Relaxed structures: NbW3Se8

One point defect at a time was put into NbW3Se8: Se vacancy (site 1 of 4); Se vacancy (site 4 of 4). The perfect cell has 24 atoms. Its lattice was held, and the atoms relaxed.

A neutral Se vacancy (site 4 of 4) in NbW3Se8 (Pmm2), 24-atom cell, relaxed in r2SCAN+D3(BJ) (VASP):
23
Lattice="-6.6785 0 0 3.3392 0 5.7856 0 12.9328 0" pbc="T T T"
Se -3.339 4.792 0.944
Se 0 8.282 0.947
W -3.339 0.017 0.963
W 0 0.01 0.963
Se -3.339 8.087 0.974
Nb -5.151 6.426 1.82
Nb -1.528 6.426 1.82
Se -5.013 1.664 1.926
Se -1.665 1.664 1.926
Se -5.005 11.298 1.929
Se -1.673 11.298 1.929
W -1.669 0.016 3.857
W 1.669 0.016 3.857
Se -1.704 4.823 3.915
Se 1.704 4.823 3.915
Se -1.701 8.07 3.853
Se 1.701 8.07 3.853
Se -3.339 1.664 4.824
Se 0 1.667 4.82
W 0 6.455 4.821
Se -3.339 11.298 4.816
Se 0 11.296 4.821
W -3.339 6.46 4.986

A neutral Se vacancy (site 4 of 4) in NbW3Se8 (Pmm2), 24-atom cell, relaxed in PBE+D3(BJ) (VASP):
23
Lattice="-6.6338 0 0 3.3169 0 5.7472 0 12.656 0" pbc="T T T"
Se -3.317 4.641 0.94
Se 0 8.16 0.944
W -3.317 0.009 0.956
W 0 -0.001 0.957
Se -3.317 7.968 0.973
Nb -5.109 6.291 1.815
Nb -1.524 6.291 1.815
Se -4.981 1.677 1.914
Se -1.653 1.677 1.914
Se -4.971 10.991 1.917
Se -1.663 10.991 1.917
W -1.658 0.007 3.831
W 1.658 0.007 3.831
Se -1.689 7.955 3.822
Se 1.689 7.955 3.822
Se -1.692 4.672 3.885
Se 1.692 4.672 3.885
Se -3.317 1.676 4.793
Se 0 1.68 4.788
W 0 6.325 4.79
Se -3.317 10.991 4.783
Se 0 10.988 4.789
W -3.317 6.33 4.944
